Relaxed structures: Ti4NiGaN2

In Ti4NiGaN2, every Ti atom was replaced by Zr or Hf. Each began in the structure of Ti4NiGaN2, and the atoms and the lattice relaxed within its symmetry.

Ti4NiGaN2 (P-6m2), relaxed in BEEF-vdW (VASP):
{"group": "P-6m2", "cell": {"a": 2.989, "c": 13.041}, "sites": [["Ga", "1d", "1/3", "2/3", 0.5], ["N", "2i", "2/3", "1/3", 0.2427], ["Ni", "1a", 0, 0, 0], ["Ti", "2g", 0, 0, 0.332], ["Ti", "2h", "1/3", "2/3", 0.1513]]}

Zr4NiGaN2 (P-6m2), relaxed in PBEsol (VASP):
{"group": "P-6m2", "cell": {"a": 3.231, "c": 13.382}, "sites": [["Ga", "1d", "1/3", "2/3", 0.5], ["N", "2i", "2/3", "1/3", 0.24], ["Ni", "1a", 0, 0, 0], ["Zr", "2g", 0, 0, 0.3339], ["Zr", "2h", "1/3", "2/3", 0.143]]}

Zr4NiGaN2 (P-6m2), relaxed in BEEF-vdW (VASP):
{"group": "P-6m2", "cell": {"a": 3.268, "c": 13.601}, "sites": [["Ga", "1d", "1/3", "2/3", 0.5], ["N", "2i", "2/3", "1/3", 0.2408], ["Ni", "1a", 0, 0, 0], ["Zr", "2g", 0, 0, 0.3344], ["Zr", "2h", "1/3", "2/3", 0.1442]]}

Hf4NiGaN2 (P-6m2), relaxed in PBEsol (VASP):
{"group": "P-6m2", "cell": {"a": 3.17, "c": 13.344}, "sites": [["Ga", "1d", "1/3", "2/3", 0.5], ["Hf", "2g", 0, 0, 0.3355], ["Hf", "2h", "1/3", "2/3", 0.1447], ["N", "2i", "2/3", "1/3", 0.2415], ["Ni", "1a", 0, 0, 0]]}

Hf4NiGaN2 (P-6m2), relaxed in BEEF-vdW (VASP):
{"group": "P-6m2", "cell": {"a": 3.207, "c": 13.559}, "sites": [["Ga", "1d", "1/3", "2/3", 0.5], ["Hf", "2g", 0, 0, 0.336], ["Hf", "2h", "1/3", "2/3", 0.1455], ["N", "2i", "2/3", "1/3", 0.2421], ["Ni", "1a", 0, 0, 0]]}

Zr4NiGaN2 (P-6m2), held on the lattice of Ti4NiGaN2, relaxed in r2SCAN (VASP):
{"group": "P-6m2", "cell": {"a": 2.973, "c": 12.946}, "sites": [["Ga", "1d", "1/3", "2/3", 0.5], ["N", "2i", "2/3", "1/3", 0.2408], ["Ni", "1a", 0, 0, 0], ["Zr", "2g", 0, 0, 0.3401], ["Zr", "2h", "1/3", "2/3", 0.1411]]}

Zr4NiGaN2 (P-6m2), held on the lattice of Ti4NiGaN2, relaxed in PBEsol (VASP):
{"group": "P-6m2", "cell": {"a": 2.951, "c": 12.859}, "sites": [["Ga", "1d", "1/3", "2/3", 0.5], ["N", "2i", "2/3", "1/3", 0.241], ["Ni", "1a", 0, 0, 0], ["Zr", "2g", 0, 0, 0.3397], ["Zr", "2h", "1/3", "2/3", 0.1416]]}

Zr4NiGaN2 (P-6m2), held on the lattice of Ti4NiGaN2, relaxed in BEEF-vdW (VASP):
{"group": "P-6m2", "cell": {"a": 2.989, "c": 13.041}, "sites": [["Ga", "1d", "1/3", "2/3", 0.5], ["N", "2i", "2/3", "1/3", 0.2413], ["Ni", "1a", 0, 0, 0], ["Zr", "2g", 0, 0, 0.3397], ["Zr", "2h", "1/3", "2/3", 0.1423]]}
